Relaxed structures: BP

In BP, every B atom was replaced by Al or Ga. Each began in the structure of BP, and the atoms and the lattice relaxed within its symmetry.

GaP (Fmm2), unstable to distortion according to a learned potential, relaxed in rev-vdW-DF2 (VASP) (doubtful):
{"group": "Fmm2", "cell": {"a": 3.967, "b": 7.195, "c": 6.703}, "sites": [["Ga", "4a", 0, 0, 0.9981], ["P", "4a", 0, 0, 0.3352]]}
